LaPdSi (P-6m2)

LaPdSi was derived from LaPdGa (P-6m2) by replacing Ga by Si.

The geometry is from r2SCAN (our DFT code, 500 eV cutoff) under symmetry constraints. Values from the hybrid HSE06 (our DFT code) follow a separate relaxation.

Computing times, on virtual CPUs of a shared Intel Xeon server
Method | k-points | One run
r2SCAN (our DFT code) | 10×10×10 | 60 s on 1 CPU
r2SCAN (GPAW) | 10×10×10 | not given
r2SCAN+SOC (our DFT code) | 10×10×10 | 2 min on 1 CPU
HSE06 (our DFT code) | 8×8×8 | 1.7 min on 2 CPUs
One run is the wall time to compute the 3-atom cell from scratch, at fixed geometry with those k-points, plus any analysis of its bands, orbitals and charges, which differs between methods.

The plasma energy is the unscreened one, from the bands' slopes on the Fermi surface, which was sampled on a fine grid of its own, and not on the k-mesh. It is not the plasmon's energy, which is shifted by transitions between bands. Among metals that have been measured, Drude fits to optical data mostly come within 10% of such values for simple and noble metals. They are up to about 40% lower for transition metals and their compounds, and lower still for strongly correlated ones. The mean over directions is a root mean square, and can be far from the value in any one direction: here the values in the basal plane and along c differ by a factor of up to 2.2. The product ρλ of resistivity and mean free path follows from the Fermi surface alone, which was sampled on a fine grid of its own, and not on the k-mesh. It assumes one mean free path λ for all electrons, and gives neither ρ nor λ by itself. The smaller it is, the less resistivity a thin film's or wire's surfaces add. As a guide to real films it is rough: among metals that have been measured, fits to resistivity against thickness match it for some, and are larger for most, at times tenfold. The mean over directions is a harmonic one, and can be far from the value in any one direction: here the values in the basal plane and along c differ by a factor of up to 3.5. HSE06 tends to make a metal's bands too wide and its moments too large, so a GGA is often nearer to measurement.

The crystal is hexagonal (P-6m2). Its primitive cell in POSCAR format:
LaPdSi
1.0
4.2357 0 0
-2.1179 3.6682 0
0 0 4.3551
Si Pd La
1 1 1
Direct
0.6667 0.3333 0.5
0.3333 0.6667 0.5
0 0 0

Method | Formation energy (eV/atom) | Volume per atom (Å³) | Drude plasma energy (mean over directions), in eV | Resistivity times mean free path, ρλ (mean over directions), in 10⁻¹⁶ Ω m²
r2SCAN | −0.974 | 22.56 | 4.38 | 14.4
HSE06 | −1.038 | 22.47 | n/a | n/a

It has no band gap in r2SCAN. It has none in HSE06 either.

At 0 K, PBEsol in our DFT code finds no imaginary vibration in a supercell of 192 atoms.